Relaxed structures: AuGaO2

Hydrostatic pressure was applied to AuGaO2. The atoms and the lattice relaxed at each pressure.

AuGaO2 (R-3m), relaxed in HSE06 (our DFT code):
{"group": "R-3m", "cell": {"a": 3.014, "c": 18.365}, "sites": [["Au", "3a", 0, 0, 0], ["Ga", "3b", 0, 0, 0.5], ["O", "6c", 0, 0, 0.1131]]}

AuGaO2 (R-3m), relaxed in r2SCAN (our DFT code):
{"group": "R-3m", "cell": {"a": 3.003, "c": 18.48}, "sites": [["Au", "3a", 0, 0, 0], ["Ga", "3b", 0, 0, 0.5], ["O", "6c", 0, 0, 0.1132]]}

AuGaO2 (R-3m), relaxed in r2SCAN+rVV10 (our DFT code):
{"group": "R-3m", "cell": {"a": 2.989, "c": 18.449}, "sites": [["Au", "3a", 0, 0, 0], ["Ga", "3b", 0, 0, 0.5], ["O", "6c", 0, 0, 0.113]]}

AuGaO2 (R-3m), relaxed in r2SCAN-L (VASP):
{"group": "R-3m", "cell": {"a": 3.025, "c": 18.607}, "sites": [["Au", "3a", 0, 0, 0], ["Ga", "3b", 0, 0, 0.5], ["O", "6c", 0, 0, 0.1134]]}

AuGaO2 (R-3m), at 5 GPa, relaxed in HSE06 (our DFT code):
{"group": "R-3m", "cell": {"a": 2.98, "c": 18.28}, "sites": [["Au", "3a", 0, 0, 0], ["Ga", "3b", 0, 0, 0.5], ["O", "6c", 0, 0, 0.1129]]}

AuGaO2 (R-3m), at 5 GPa, relaxed in PBEsol (our DFT code):
{"group": "R-3m", "cell": {"a": 2.964, "c": 18.346}, "sites": [["Au", "3a", 0, 0, 0], ["Ga", "3b", 0, 0, 0.5], ["O", "6c", 0, 0, 0.1124]]}

AuGaO2 (R-3m), at 5 GPa, relaxed in r2SCAN (our DFT code):
{"group": "R-3m", "cell": {"a": 2.969, "c": 18.393}, "sites": [["Au", "3a", 0, 0, 0], ["Ga", "3b", 0, 0, 0.5], ["O", "6c", 0, 0, 0.1129]]}

AuGaO2 (R-3m), at 5 GPa, relaxed in r2SCAN+rVV10 (our DFT code):
{"group": "R-3m", "cell": {"a": 2.957, "c": 18.365}, "sites": [["Au", "3a", 0, 0, 0], ["Ga", "3b", 0, 0, 0.5], ["O", "6c", 0, 0, 0.1128]]}

AuGaO2 (R-3m), at 5 GPa, relaxed in r2SCAN-L (VASP):
{"group": "R-3m", "cell": {"a": 2.988, "c": 18.513}, "sites": [["Au", "3a", 0, 0, 0], ["Ga", "3b", 0, 0, 0.5], ["O", "6c", 0, 0, 0.1131]]}

AuGaO2 (R-3m), at 10 GPa, relaxed in HSE06 (our DFT code):
{"group": "R-3m", "cell": {"a": 2.95, "c": 18.205}, "sites": [["Au", "3a", 0, 0, 0], ["Ga", "3b", 0, 0, 0.5], ["O", "6c", 0, 0, 0.1126]]}

AuGaO2 (R-3m), at 10 GPa, relaxed in PBEsol (our DFT code):
{"group": "R-3m", "cell": {"a": 2.933, "c": 18.273}, "sites": [["Au", "3a", 0, 0, 0], ["Ga", "3b", 0, 0, 0.5], ["O", "6c", 0, 0, 0.1122]]}

AuGaO2 (R-3m), at 10 GPa, relaxed in r2SCAN (our DFT code):
{"group": "R-3m", "cell": {"a": 2.94, "c": 18.315}, "sites": [["Au", "3a", 0, 0, 0], ["Ga", "3b", 0, 0, 0.5], ["O", "6c", 0, 0, 0.1127]]}

AuGaO2 (R-3m), at 10 GPa, relaxed in r2SCAN+rVV10 (our DFT code):
{"group": "R-3m", "cell": {"a": 2.928, "c": 18.291}, "sites": [["Au", "3a", 0, 0, 0], ["Ga", "3b", 0, 0, 0.5], ["O", "6c", 0, 0, 0.1125]]}

AuGaO2 (R-3m), at 10 GPa, relaxed in r2SCAN-L (VASP):
{"group": "R-3m", "cell": {"a": 2.957, "c": 18.423}, "sites": [["Au", "3a", 0, 0, 0], ["Ga", "3b", 0, 0, 0.5], ["O", "6c", 0, 0, 0.1128]]}

AuGaO2 (R-3m), at 15 GPa, relaxed in HSE06 (our DFT code):
{"group": "R-3m", "cell": {"a": 2.923, "c": 18.138}, "sites": [["Au", "3a", 0, 0, 0], ["Ga", "3b", 0, 0, 0.5], ["O", "6c", 0, 0, 0.1124]]}

AuGaO2 (R-3m), at 15 GPa, relaxed in PBEsol (our DFT code):
{"group": "R-3m", "cell": {"a": 2.906, "c": 18.207}, "sites": [["Au", "3a", 0, 0, 0], ["Ga", "3b", 0, 0, 0.5], ["O", "6c", 0, 0, 0.1119]]}

AuGaO2 (R-3m), at 15 GPa, relaxed in r2SCAN (our DFT code):
{"group": "R-3m", "cell": {"a": 2.914, "c": 18.246}, "sites": [["Au", "3a", 0, 0, 0], ["Ga", "3b", 0, 0, 0.5], ["O", "6c", 0, 0, 0.1124]]}

AuGaO2 (R-3m), at 15 GPa, relaxed in r2SCAN+rVV10 (our DFT code):
{"group": "R-3m", "cell": {"a": 2.903, "c": 18.224}, "sites": [["Au", "3a", 0, 0, 0], ["Ga", "3b", 0, 0, 0.5], ["O", "6c", 0, 0, 0.1123]]}

AuGaO2 (R-3m), at 15 GPa, relaxed in r2SCAN-L (VASP):
{"group": "R-3m", "cell": {"a": 2.928, "c": 18.351}, "sites": [["Au", "3a", 0, 0, 0], ["Ga", "3b", 0, 0, 0.5], ["O", "6c", 0, 0, 0.1126]]}

AuGaO2 (R-3m), at 20 GPa, relaxed in HSE06 (our DFT code):
{"group": "R-3m", "cell": {"a": 2.898, "c": 18.077}, "sites": [["Au", "3a", 0, 0, 0], ["Ga", "3b", 0, 0, 0.5], ["O", "6c", 0, 0, 0.1122]]}

AuGaO2 (R-3m), at 20 GPa, relaxed in PBEsol (our DFT code):
{"group": "R-3m", "cell": {"a": 2.882, "c": 18.146}, "sites": [["Au", "3a", 0, 0, 0], ["Ga", "3b", 0, 0, 0.5], ["O", "6c", 0, 0, 0.1117]]}

AuGaO2 (R-3m), at 20 GPa, relaxed in r2SCAN (our DFT code):
{"group": "R-3m", "cell": {"a": 2.89, "c": 18.183}, "sites": [["Au", "3a", 0, 0, 0], ["Ga", "3b", 0, 0, 0.5], ["O", "6c", 0, 0, 0.1122]]}

AuGaO2 (R-3m), at 20 GPa, relaxed in r2SCAN+rVV10 (our DFT code):
{"group": "R-3m", "cell": {"a": 2.88, "c": 18.162}, "sites": [["Au", "3a", 0, 0, 0], ["Ga", "3b", 0, 0, 0.5], ["O", "6c", 0, 0, 0.1121]]}

AuGaO2 (R-3m), at 20 GPa, relaxed in r2SCAN-L (VASP):
{"group": "R-3m", "cell": {"a": 2.903, "c": 18.286}, "sites": [["Au", "3a", 0, 0, 0], ["Ga", "3b", 0, 0, 0.5], ["O", "6c", 0, 0, 0.1123]]}
